Relaxed structures: Ga6TeSe2S3

In Ga6TeSe2S3, every Ga atom was replaced by Al or In. Each began in the structure of Ga6TeSe2S3, and the atoms and the lattice relaxed within its symmetry.

Ga6TeSe2S3 (P3m1), relaxed in LDA (Quantum ESPRESSO):
{"group": "P3m1", "cell": {"a": 3.685, "c": 23.127}, "sites": [["Ga", "1a", 0, 0, 0.0589], ["Ga", "1a", 0, 0, 0.9546], ["Ga", "1b", "1/3", "2/3", 0.6081], ["Ga", "1b", "1/3", "2/3", 0.7115], ["Ga", "1c", "2/3", "1/3", 0.2812], ["Ga", "1c", "2/3", "1/3", 0.3853], ["S", "1b", "1/3", "2/3", 0.4289], ["S", "1c", "2/3", "1/3", 0.1025], ["S", "1c", "2/3", "1/3", 0.9109], ["Se", "1a", 0, 0, 0.5572], ["Se", "1b", "1/3", "2/3", 0.2303], ["Te", "1a", 0, 0, 0.7729]]}

Ga6TeSe2S3 (P3m1), relaxed in r2SCAN+D4 (VASP):
{"group": "P3m1", "cell": {"a": 3.728, "c": 23.944}, "sites": [["Ga", "1a", 0, 0, 0.0578], ["Ga", "1a", 0, 0, 0.9559], ["Ga", "1b", "1/3", "2/3", 0.6099], ["Ga", "1b", "1/3", "2/3", 0.7109], ["Ga", "1c", "2/3", "1/3", 0.2816], ["Ga", "1c", "2/3", "1/3", 0.3834], ["S", "1b", "1/3", "2/3", 0.4251], ["S", "1c", "2/3", "1/3", 0.0994], ["S", "1c", "2/3", "1/3", 0.9141], ["Se", "1a", 0, 0, 0.561], ["Se", "1b", "1/3", "2/3", 0.2329], ["Te", "1a", 0, 0, 0.77]]}

Al6TeSe2S3 (P3m1), relaxed in rev-vdW-DF2 (VASP):
{"group": "P3m1", "cell": {"a": 3.725, "c": 24.33}, "sites": [["Al", "1a", 0, 0, 0.0592], ["Al", "1a", 0, 0, 0.9531], ["Al", "1b", "1/3", "2/3", 0.6074], ["Al", "1b", "1/3", "2/3", 0.7132], ["Al", "1c", "2/3", "1/3", 0.2801], ["Al", "1c", "2/3", "1/3", 0.3862], ["S", "1b", "1/3", "2/3", 0.4271], ["S", "1c", "2/3", "1/3", 0.1], ["S", "1c", "2/3", "1/3", 0.9122], ["Se", "1a", 0, 0, 0.5586], ["Se", "1b", "1/3", "2/3", 0.2314], ["Te", "1a", 0, 0, 0.7734]]}

Al6TeSe2S3 (P3m1), relaxed in r2SCAN+D3(BJ) (VASP):
{"group": "P3m1", "cell": {"a": 3.705, "c": 24.419}, "sites": [["Al", "1a", 0, 0, 0.0588], ["Al", "1a", 0, 0, 0.9534], ["Al", "1b", "1/3", "2/3", 0.6078], ["Al", "1b", "1/3", "2/3", 0.7128], ["Al", "1c", "2/3", "1/3", 0.2805], ["Al", "1c", "2/3", "1/3", 0.3859], ["S", "1b", "1/3", "2/3", 0.4256], ["S", "1c", "2/3", "1/3", 0.0984], ["S", "1c", "2/3", "1/3", 0.9136], ["Se", "1a", 0, 0, 0.5604], ["Se", "1b", "1/3", "2/3", 0.2332], ["Te", "1a", 0, 0, 0.7717]]}

Al6TeSe2S3 (P3m1), relaxed in LDA (Quantum ESPRESSO):
{"group": "P3m1", "cell": {"a": 3.666, "c": 23.936}, "sites": [["Al", "1a", 0, 0, 0.0596], ["Al", "1a", 0, 0, 0.9527], ["Al", "1b", "1/3", "2/3", 0.6071], ["Al", "1b", "1/3", "2/3", 0.7136], ["Al", "1c", "2/3", "1/3", 0.2797], ["Al", "1c", "2/3", "1/3", 0.3866], ["S", "1b", "1/3", "2/3", 0.4281], ["S", "1c", "2/3", "1/3", 0.1011], ["S", "1c", "2/3", "1/3", 0.9111], ["Se", "1a", 0, 0, 0.5578], ["Se", "1b", "1/3", "2/3", 0.2305], ["Te", "1a", 0, 0, 0.7742]]}

Al6TeSe2S3 (P3m1), relaxed in r2SCAN+D4 (VASP):
{"group": "P3m1", "cell": {"a": 3.71, "c": 24.588}, "sites": [["Al", "1a", 0, 0, 0.0586], ["Al", "1a", 0, 0, 0.9539], ["Al", "1b", "1/3", "2/3", 0.6082], ["Al", "1b", "1/3", "2/3", 0.7126], ["Al", "1c", "2/3", "1/3", 0.2805], ["Al", "1c", "2/3", "1/3", 0.3853], ["S", "1b", "1/3", "2/3", 0.4247], ["S", "1c", "2/3", "1/3", 0.098], ["S", "1c", "2/3", "1/3", 0.9145], ["Se", "1a", 0, 0, 0.5612], ["Se", "1b", "1/3", "2/3", 0.2335], ["Te", "1a", 0, 0, 0.7711]]}

In6TeSe2S3 (P3m1), relaxed in rev-vdW-DF2 (VASP):
{"group": "P3m1", "cell": {"a": 4.029, "c": 24.886}, "sites": [["In", "1a", 0, 0, 0.0629], ["In", "1a", 0, 0, 0.9498], ["In", "1b", "1/3", "2/3", 0.6041], ["In", "1b", "1/3", "2/3", 0.7163], ["In", "1c", "2/3", "1/3", 0.2768], ["In", "1c", "2/3", "1/3", 0.3897], ["S", "1b", "1/3", "2/3", 0.4344], ["S", "1c", "2/3", "1/3", 0.1076], ["S", "1c", "2/3", "1/3", 0.9049], ["Se", "1a", 0, 0, 0.5518], ["Se", "1b", "1/3", "2/3", 0.2246], ["Te", "1a", 0, 0, 0.7791]]}

In6TeSe2S3 (P3m1), relaxed in r2SCAN+D3(BJ) (VASP):
{"group": "P3m1", "cell": {"a": 3.998, "c": 25.064}, "sites": [["In", "1a", 0, 0, 0.0621], ["In", "1a", 0, 0, 0.9505], ["In", "1b", "1/3", "2/3", 0.6048], ["In", "1b", "1/3", "2/3", 0.7154], ["In", "1c", "2/3", "1/3", 0.2776], ["In", "1c", "2/3", "1/3", 0.389], ["S", "1b", "1/3", "2/3", 0.4325], ["S", "1c", "2/3", "1/3", 0.1056], ["S", "1c", "2/3", "1/3", 0.9069], ["Se", "1a", 0, 0, 0.5538], ["Se", "1b", "1/3", "2/3", 0.2267], ["Te", "1a", 0, 0, 0.777]]}

In6TeSe2S3 (P3m1), relaxed in LDA (Quantum ESPRESSO):
{"group": "P3m1", "cell": {"a": 3.945, "c": 24.106}, "sites": [["In", "1a", 0, 0, 0.0635], ["In", "1a", 0, 0, 0.9494], ["In", "1b", "1/3", "2/3", 0.6034], ["In", "1b", "1/3", "2/3", 0.7164], ["In", "1c", "2/3", "1/3", 0.2764], ["In", "1c", "2/3", "1/3", 0.3903], ["S", "1b", "1/3", "2/3", 0.4359], ["S", "1c", "2/3", "1/3", 0.1091], ["S", "1c", "2/3", "1/3", 0.9036], ["Se", "1a", 0, 0, 0.5502], ["Se", "1b", "1/3", "2/3", 0.2233], ["Te", "1a", 0, 0, 0.7804]]}

In6TeSe2S3 (P3m1), relaxed in r2SCAN+D4 (VASP):
{"group": "P3m1", "cell": {"a": 4.003, "c": 25.195}, "sites": [["In", "1a", 0, 0, 0.0619], ["In", "1a", 0, 0, 0.9508], ["In", "1b", "1/3", "2/3", 0.605], ["In", "1b", "1/3", "2/3", 0.7152], ["In", "1c", "2/3", "1/3", 0.2778], ["In", "1c", "2/3", "1/3", 0.3887], ["S", "1b", "1/3", "2/3", 0.432], ["S", "1c", "2/3", "1/3", 0.1052], ["S", "1c", "2/3", "1/3", 0.9074], ["Se", "1a", 0, 0, 0.5543], ["Se", "1b", "1/3", "2/3", 0.2272], ["Te", "1a", 0, 0, 0.7765]]}

Al6TeSe2S3 (P3m1), held on the lattice of Ga6TeSe2S3, relaxed in HSE06+D3 (VASP):
{"group": "P3m1", "cell": {"a": 3.727, "c": 24.417}, "sites": [["Al", "1a", 0, 0, 0.0585], ["Al", "1a", 0, 0, 0.9534], ["Al", "1b", "1/3", "2/3", 0.6082], ["Al", "1b", "1/3", "2/3", 0.713], ["Al", "1c", "2/3", "1/3", 0.2805], ["Al", "1c", "2/3", "1/3", 0.3857], ["S", "1b", "1/3", "2/3", 0.4248], ["S", "1c", "2/3", "1/3", 0.0977], ["S", "1c", "2/3", "1/3", 0.9141], ["Se", "1a", 0, 0, 0.5613], ["Se", "1b", "1/3", "2/3", 0.2337], ["Te", "1a", 0, 0, 0.7712]]}

Al6TeSe2S3 (P3m1), held on the lattice of Ga6TeSe2S3, relaxed in rev-vdW-DF2 (VASP):
{"group": "P3m1", "cell": {"a": 3.757, "c": 23.781}, "sites": [["Al", "1a", 0, 0, 0.0603], ["Al", "1a", 0, 0, 0.9521], ["Al", "1b", "1/3", "2/3", 0.6063], ["Al", "1b", "1/3", "2/3", 0.7142], ["Al", "1c", "2/3", "1/3", 0.2791], ["Al", "1c", "2/3", "1/3", 0.3873], ["S", "1b", "1/3", "2/3", 0.4281], ["S", "1c", "2/3", "1/3", 0.1012], ["S", "1c", "2/3", "1/3", 0.9113], ["Se", "1a", 0, 0, 0.5572], ["Se", "1b", "1/3", "2/3", 0.2301], ["Te", "1a", 0, 0, 0.7749]]}

Al6TeSe2S3 (P3m1), held on the lattice of Ga6TeSe2S3, relaxed in r2SCAN+D3(BJ) (VASP):
{"group": "P3m1", "cell": {"a": 3.725, "c": 23.829}, "sites": [["Al", "1a", 0, 0, 0.06], ["Al", "1a", 0, 0, 0.9525], ["Al", "1b", "1/3", "2/3", 0.6065], ["Al", "1b", "1/3", "2/3", 0.7137], ["Al", "1c", "2/3", "1/3", 0.2794], ["Al", "1c", "2/3", "1/3", 0.3869], ["S", "1b", "1/3", "2/3", 0.4269], ["S", "1c", "2/3", "1/3", 0.1], ["S", "1c", "2/3", "1/3", 0.9124], ["Se", "1a", 0, 0, 0.5586], ["Se", "1b", "1/3", "2/3", 0.2315], ["Te", "1a", 0, 0, 0.7735]]}

Al6TeSe2S3 (P3m1), held on the lattice of Ga6TeSe2S3, relaxed in LDA (Quantum ESPRESSO):
{"group": "P3m1", "cell": {"a": 3.685, "c": 23.133}, "sites": [["Al", "1a", 0, 0, 0.0611], ["Al", "1a", 0, 0, 0.9512], ["Al", "1b", "1/3", "2/3", 0.6055], ["Al", "1b", "1/3", "2/3", 0.715], ["Al", "1c", "2/3", "1/3", 0.2783], ["Al", "1c", "2/3", "1/3", 0.3881], ["S", "1b", "1/3", "2/3", 0.4303], ["S", "1c", "2/3", "1/3", 0.1033], ["S", "1c", "2/3", "1/3", 0.909], ["Se", "1a", 0, 0, 0.5552], ["Se", "1b", "1/3", "2/3", 0.228], ["Te", "1a", 0, 0, 0.777]]}

Al6TeSe2S3 (P3m1), held on the lattice of Ga6TeSe2S3, relaxed in r2SCAN+D4 (VASP):
{"group": "P3m1", "cell": {"a": 3.728, "c": 23.94}, "sites": [["Al", "1a", 0, 0, 0.0597], ["Al", "1a", 0, 0, 0.9525], ["Al", "1b", "1/3", "2/3", 0.6068], ["Al", "1b", "1/3", "2/3", 0.7136], ["Al", "1c", "2/3", "1/3", 0.2796], ["Al", "1c", "2/3", "1/3", 0.3867], ["S", "1b", "1/3", "2/3", 0.4266], ["S", "1c", "2/3", "1/3", 0.0995], ["S", "1c", "2/3", "1/3", 0.9127], ["Se", "1a", 0, 0, 0.5592], ["Se", "1b", "1/3", "2/3", 0.232], ["Te", "1a", 0, 0, 0.7731]]}
